LuInSe2 (R3m)

This crystal was derived from ScInSe2 (R3m) by replacing Sc by Lu.

r2SCAN: meta-GGA DFT (VASP), gave the structure
HSE06: hybrid DFT (VASP), at the r2SCAN geometry
PBEsol: plane-wave DFT (VASP), relaxed for itself
PET-OMAD-S: machine-learned potential, relaxed for itself

Computing times, on virtual CPUs of a shared Intel Xeon server
Method | k-points | One run
r2SCAN (VASP) | 12×12×12 | not given
r2SCAN (GPAW) | 12×12×12 | 15 min on 8 CPUs
PBEsol (VASP) | 12×12×12 | not given
SCAN (VASP) | 12×12×12 | not given
MGGAC (VASP) | 12×12×12 | not given
HSE06 (VASP) | 6×6×6 | not given
PET-OMAD-S | n/a | under 1 s on 1 CPU
One run is the wall time to compute the 4-atom cell from scratch, at fixed geometry with those k-points, plus any analysis of its bands, orbitals and charges, which differs between methods.

The crystal is trigonal (R3m). Its primitive cell in JSON:
{"lattice_angstrom": [[4.0343, 0.0, 0.0], [-2.0171, -3.4938, 0.0], [0.0, 2.3292, -7.845]], "species": ["Lu", "Se", "Se", "In"], "fractional": [[0.0001, 0.0001, 0.0002], [0.4004, 0.8008, 0.2013], [0.5991, 0.1981, 0.7972], [0.169, 0.3379, 0.5069]]}

Lu has 6 Se at 2.81 to 2.82 Å; In has 6 Se at 3.26 to 3.34 Å.

At 0 K, PET-OMAD-S finds no imaginary vibration in a supercell of 16 atoms.

Band gap (eV): r2SCAN gives 0.76, HSE06 gives 1.05, PBEsol gives 0.17
Formation energy (eV/atom): r2SCAN gives −1.431, PBEsol gives −1.210, PET-OMAD-S gives −1.116
Volume per atom (Å³): r2SCAN gives 27.64, PBEsol gives 26.33, PET-OMAD-S gives 26.13
Bulk modulus (GPa): PET-OMAD-S gives 40
Harmonic-mean electron mass (m_e): r2SCAN gives 0.412
Harmonic-mean hole mass (m_e): r2SCAN gives 0.24

In r2SCAN the gap is indirect; the valence edge is mainly Se p and In s; the conduction edge is mainly Lu d and In p.